Relaxed structures: Cd2HgZnTe4

Shear strain was applied to Cd2HgZnTe4 between [001] and [010]. The strain is the decrease of the right angle between them, in hundredths of a radian. Indices refer to the conventional cell of the ordered crystal (Cm). Only the atoms relaxed in the strained cells.

Cd2HgZnTe4 (Cm), relaxed in HSE06 (VASP):
{"group": "Cm", "cell": {"a": 15.139, "b": 4.56, "c": 7.917, "beta": 99.91}, "sites": [["Cd", "2a", 0.2506, 0.5, 0.2491], ["Cd", "2a", 0.4964, 0.5, 0.9948], ["Hg", "2a", 0.0016, 0.5, 0.5059], ["Te", "2a", 0.0604, 0.5, 0.1865], ["Te", "2a", 0.0721, 0, 0.6921], ["Te", "2a", 0.3063, 0.5, 0.9214], ["Te", "2a", 0.3116, 0, 0.4507], ["Zn", "2a", 0.251, 0, 0.7495]]}

Cd2HgZnTe4 (Cm), relaxed in r2SCAN (VASP):
{"group": "Cm", "cell": {"a": 15.122, "b": 4.555, "c": 7.907, "beta": 99.89}, "sites": [["Cd", "2a", 0.2506, 0.5, 0.2482], ["Cd", "2a", 0.4961, 0.5, 0.9946], ["Hg", "2a", 0.0014, 0.5, 0.507], ["Te", "2a", 0.0603, 0.5, 0.1863], ["Te", "2a", 0.0733, 0, 0.6934], ["Te", "2a", 0.3061, 0.5, 0.92], ["Te", "2a", 0.311, 0, 0.4512], ["Zn", "2a", 0.2513, 0, 0.7493]]}

Cd2HgZnTe4 (Cm), +1.5% shear strain between [001] and [010], relaxed in HSE06 (VASP):
8
Lattice="1.2873 -2.2705 7.4561 1.3215 2.2901 7.4561 -7.917 -0.0593 0.0018" pbc="T T T"
Cd -0.032 0.008 0.053
Te -0.116 -0.012 2.889
Cd -5.295 -0.03 3.72
Te -5.294 -0.048 6.557
Hg -2.611 -0.006 7.433
Te -2.553 -0.025 10.267
Zn -0.029 -0.001 11.17
Te -0.017 -0.005 13.838

Cd2HgZnTe4 (Cm), +1.5% shear strain between [001] and [010], relaxed in PBEsol (VASP):
8
Lattice="1.2754 -2.2486 7.3791 1.3093 2.268 7.3791 -7.8336 -0.0588 0" pbc="T T T"
Cd -0.033 0.008 0.056
Te -0.121 -0.012 2.861
Cd -5.244 -0.029 3.681
Te -5.239 -0.047 6.488
Hg -2.577 -0.007 7.359
Te -2.521 -0.025 10.169
Zn -0.025 0 11.048
Te -0.007 -0.006 13.681

Cd2HgZnTe4 (Cm), +1.5% shear strain between [001] and [010], relaxed in r2SCAN (VASP):
8
Lattice="1.2842 -2.2678 7.4481 1.3184 2.2873 7.448 -7.9076 -0.0593 0.0034" pbc="T T T"
Cd -0.033 0.007 0.058
Te -0.128 -0.013 2.889
Cd -5.296 -0.03 3.718
Te -5.29 -0.049 6.553
Hg -2.601 -0.004 7.428
Te -2.546 -0.025 10.265
Zn -0.034 -0.002 11.154
Te -0.012 -0.004 13.805

Cd2HgZnTe4 (Cm), +3% shear strain between [001] and [010], relaxed in HSE06 (VASP):
8
Lattice="1.2702 -2.2607 7.4561 1.3386 2.2998 7.4561 -7.917 -0.1186 0.0018" pbc="T T T"
Cd -0.032 0.016 0.053
Te -0.116 -0.024 2.888
Cd -5.295 -0.06 3.721
Te -5.294 -0.095 6.557
Hg -2.611 -0.013 7.433
Te -2.553 -0.049 10.267
Zn -0.029 -0.003 11.17
Te -0.018 -0.011 13.837

Cd2HgZnTe4 (Cm), +3% shear strain between [001] and [010], relaxed in PBEsol (VASP):
8
Lattice="1.2584 -2.2389 7.3791 1.3262 2.2777 7.3791 -7.8336 -0.1175 0" pbc="T T T"
Cd -0.033 0.017 0.056
Te -0.121 -0.024 2.861
Cd -5.244 -0.059 3.681
Te -5.239 -0.094 6.488
Hg -2.576 -0.015 7.359
Te -2.521 -0.049 10.169
Zn -0.025 0 11.048
Te -0.007 -0.012 13.681

Cd2HgZnTe4 (Cm), +3% shear strain between [001] and [010], relaxed in r2SCAN (VASP):
8
Lattice="1.2671 -2.258 7.4481 1.3355 2.2971 7.448 -7.9076 -0.1185 0.0034" pbc="T T T"
Cd -0.033 0.014 0.058
Te -0.127 -0.027 2.889
Cd -5.296 -0.06 3.719
Te -5.29 -0.097 6.554
Hg -2.601 -0.007 7.428
Te -2.547 -0.049 10.265
Zn -0.034 -0.005 11.154
Te -0.013 -0.007 13.805

Cd2HgZnTe4 (Cm), +4.5% shear strain between [001] and [010], relaxed in HSE06 (VASP):
8
Lattice="1.2531 -2.2509 7.4561 1.3558 2.3096 7.4561 -7.917 -0.178 0.0018" pbc="T T T"
Te -0.115 -0.037 2.888
Cd -5.295 -0.09 3.721
Te -5.293 -0.142 6.557
Hg -2.611 -0.02 7.433
Cd 1.221 -2.227 7.51
Te -2.553 -0.073 10.267
Zn -0.03 -0.005 11.17
Te -0.018 -0.016 13.837

Cd2HgZnTe4 (Cm), +4.5% shear strain between [001] and [010], relaxed in PBEsol (VASP):
8
Lattice="1.2415 -2.2292 7.3791 1.3431 2.2874 7.3791 -7.8336 -0.1763 0" pbc="T T T"
Te -0.121 -0.036 2.861
Cd -5.244 -0.089 3.682
Te -5.238 -0.141 6.489
Cd 1.209 -2.204 7.435
Hg -2.575 -0.023 7.358
Te -2.522 -0.074 10.168
Zn -0.026 0 11.048
Te -0.007 -0.018 13.681

Cd2HgZnTe4 (Cm), +4.5% shear strain between [001] and [010], relaxed in r2SCAN (VASP):
8
Lattice="1.25 -2.2482 7.4481 1.3526 2.3069 7.448 -7.9076 -0.1778 0.0034" pbc="T T T"
Te -0.126 -0.042 2.889
Cd -5.296 -0.089 3.72
Te -5.289 -0.145 6.554
Hg -2.6 -0.011 7.428
Cd 1.216 -2.226 7.506
Te -2.547 -0.073 10.264
Zn -0.034 -0.009 11.153
Te -0.013 -0.01 13.805
